Computed properties of WVO4 (Imm2)

This crystal was derived from WTiO4 (Pmn21; itself made from TiO2 by substitution) by replacing Ti by V.

How was it computed?
Structure relaxed by PBEsol in our DFT code. Also run on that structure: SCAN+rVV10 (VASP). Relaxed separately: r2SCAN (our DFT code).

Computing times, on virtual CPUs of a shared Intel Xeon server
Method | k-points | One run
PBEsol (our DFT code) | 11×11×11 | 4.5 min on 1 CPU
SCAN+rVV10 (VASP) | 11×11×11 | not given
r2SCAN (our DFT code) | 11×11×11 | 1.7 min on 2 CPUs
HSE06 (our DFT code) | 9×9×9 | 1.6 min on 12 CPUs
HSE06 (VASP) | 6×6×6 | not given
One run is the wall time to compute the 6-atom cell from scratch, at fixed geometry with those k-points, plus any analysis of its bands, orbitals and charges, which differs between methods.

The cell's proportions changed by 41% as it relaxed. Spin-orbit coupling is left out of the properties listed below, though the crystal holds W. SCAN+rVV10 is the meta-GGA SCAN with nonlocal correlation for dispersion forces. SCAN+rVV10 typically makes a semiconductor's gap 0.8 eV too narrow. Bulk WVO4 was computed with parallel spins. At its relaxed geometry under PBEsol, the lower of two antiparallel starts ends within 15 meV per magnetic atom, so the true order is left open.

Where are the atoms?
The crystal is orthorhombic (Imm2). Its primitive cell in extended XYZ format, in Å:
6
Lattice="-1.9492 2.9256 4.5214 1.9492 -2.9256 4.5214 1.9492 2.9256 -4.5214" pbc="T T T"
O 0 1.463 0.791
O 1.949 -0.006 2.243
O 1.949 1.463 -0.743
O 0 0.006 6.765
V 1.949 -1.463 3.335
W 1.949 1.463 1.173

What is known of its stability?
At 0 K, PBEsol finds no imaginary vibration at the zone centre, though r2SCAN finds it unstable, with imaginary vibration at the zone centre (down to 32i cm⁻¹).

What does the calculation predict?
Property | Method and value
Band gap (eV) | PBEsol gives 0.00, SCAN+rVV10 gives 0.00, r2SCAN gives 0.14
Formation energy (eV/atom) | PBEsol gives −2.020
Spin moment per atom (μB) | PBEsol gives 0.34, SCAN+rVV10 gives 0.37, r2SCAN gives 0.50
Volume per atom (Å³) | PBEsol gives 17.19

It has no band gap in PBEsol, and the states at the Fermi level are mainly V d and W d. The machine-learned potential MACE-MPA-0 has no result, as it relaxes the parent to another structure. PBEsol+DMFT in the program w2dynamics has no result, as its moments came out too far above those with which the cell was relaxed.